GaAl2B2N5 (R3m)

GaAl2B2N5 was built from InAl2B2N5 (R3m; itself made from BN by substitution) by replacing In by Ga.

Method
Structure relaxed by PBEsol in a DFT program. Also run on that structure: the hybrid r2SCANh. Relaxed separately: the machine-learned potential PET-OMat-S.

Computing times, on virtual CPUs of a shared Intel Xeon (Granite Rapids) server
Method | k-points | One run
PBEsol | 9×9×9 | 56 s on 1 CPU
r2SCAN | 9×9×9 | 54 s on 1 CPU
r2SCANh | 5×5×5 | 5 min on 1 CPU
PET-OMat-S | n/a | 1.2 s on 1 CPU
One run is the wall time to compute the 10-atom cell from scratch, at fixed geometry with those k-points, plus any analysis of its bands, orbitals and charges, which differs between methods.

The r2SCANh k-mesh misses a band edge, which was reached by a step of 0.44 eV along the PBEsol bands.

Structure
data_GaAl2B2N5
_symmetry_space_group_name_H-M 'R3m'
_symmetry_Int_Tables_number 160
_cell_length_a 2.917
_cell_length_b 2.917
_cell_length_c 35.948
_cell_angle_alpha 90
_cell_angle_beta 90
_cell_angle_gamma 120
loop_
_atom_site_label
_atom_site_fract_x
_atom_site_fract_y
_atom_site_fract_z
B1 0 0 0.7996
B2 0 0 0.5953
N1 0 0 0.3529
N2 0 0 0.7575
N3 0 0 0.1476
N4 0 0 0.5532
N5 0 0 0.943
Al1 0 0 0.4042
Al2 0 0 0.1999
Ga1 0 0 0.9968

Stability
At 0 K, PBEsol finds no imaginary vibration at the zone centre.

Properties
Property | Method and value
Band gap (eV) | PBEsol gives 2.57, r2SCANh gives 3.96
Formation energy (eV/atom) | PBEsol gives −0.880, PET-OMat-S gives −0.836
Volume per atom (Å³) | PBEsol gives 8.83, PET-OMat-S gives 9.01
Mean static permittivity | PBEsol gives 10.9
Bulk modulus (GPa) | PET-OMat-S gives 223
Harmonic-mean electron mass (m_e) | PBEsol gives 0.404

In PBEsol the gap is indirect; the valence edge is mainly N p; the conduction edge is mainly Al p, N s and B p.